Relaxed structures: YSi2

Biaxial strain was applied to YSi2 in the (0001) plane. Positive strain is tensile. The atoms and the rest of the lattice relaxed, so that the only stress is the imposed one.

YSi2 (P6/mmm), +1% biaxial strain in the (0001) plane, relaxed in PBEsol (Quantum ESPRESSO):
{"group": "P6/mmm", "cell": {"a": 4.11, "c": 3.862}, "sites": [["Si", "2d", "1/3", "2/3", 0.5], ["Y", "1a", 0, 0, 0]]}

YSi2 (P6/mmm), +2% biaxial strain in the (0001) plane, relaxed in PBEsol (Quantum ESPRESSO):
{"group": "P6/mmm", "cell": {"a": 4.151, "c": 3.836}, "sites": [["Si", "2d", "1/3", "2/3", 0.5], ["Y", "1a", 0, 0, 0]]}

YSi2 (P6/mmm), +3% biaxial strain in the (0001) plane, relaxed in PBEsol (Quantum ESPRESSO):
{"group": "P6/mmm", "cell": {"a": 4.192, "c": 3.807}, "sites": [["Si", "2d", "1/3", "2/3", 0.5], ["Y", "1a", 0, 0, 0]]}

YSi2 (P6/mmm), +3% biaxial strain in the (0001) plane, other dimensions held, relaxed in PBEsol (Quantum ESPRESSO):
{"group": "P6/mmm", "cell": {"a": 4.192, "c": 3.889}, "sites": [["Si", "2d", "1/3", "2/3", 0.5], ["Y", "1a", 0, 0, 0]]}
